Relaxed structures: Cu2CrSiSe4

In Cu2CrSiSe4, every Si atom was replaced by Ge or Sn. Each began in the structure of Cu2CrSiSe4, and the atoms and the lattice relaxed within its symmetry.

Cu2CrSiSe4 (I-42m), spin-polarized, relaxed in PBEsol (VASP):
{"group": "I-42m", "cell": {"a": 5.652, "c": 10.489}, "sites": [["Cr", "2a", 0, 0, 0], ["Cu", "4d", 0, 0.5, 0.25], ["Se", "8i", 0.2361, 0.2361, 0.6264], ["Si", "2b", 0, 0, 0.5]]}

Cu2CrSnSe4 (I-42m), spin-polarized, relaxed in r2SCAN (VASP):
{"group": "I-42m", "cell": {"a": 5.739, "c": 11.428}, "sites": [["Cr", "2a", 0, 0, 0], ["Cu", "4d", 0, 0.5, 0.25], ["Se", "8i", 0.2434, 0.2434, 0.1363], ["Sn", "2b", 0, 0, 0.5]]}

Cu2CrSnSe4 (I-42m), spin-polarized, relaxed in PBEsol (VASP):
{"group": "I-42m", "cell": {"a": 5.695, "c": 11.274}, "sites": [["Cr", "2a", 0, 0, 0], ["Cu", "4d", 0, 0.5, 0.25], ["Se", "8i", 0.2236, 0.2236, 0.138], ["Sn", "2b", 0, 0, 0.5]]}

Cu2CrGeSe4 (I-42m), held on the lattice of Cu2CrSiSe4, spin-polarized, relaxed in r2SCAN (VASP):
{"group": "I-42m", "cell": {"a": 5.735, "c": 10.466}, "sites": [["Cr", "2a", 0, 0, 0], ["Cu", "4d", 0, 0.5, 0.25], ["Ge", "2b", 0, 0, 0.5], ["Se", "8i", 0.2405, 0.2405, 0.6298]]}

Cu2CrGeSe4 (I-42m), held on the lattice of Cu2CrSiSe4, spin-polarized, relaxed in PBEsol (VASP):
{"group": "I-42m", "cell": {"a": 5.651, "c": 10.491}, "sites": [["Cr", "2b", 0, 0, 0.5], ["Cu", "4d", 0, 0.5, 0.25], ["Ge", "2a", 0, 0, 0], ["Se", "8i", 0.2475, 0.2475, 0.1306]]}
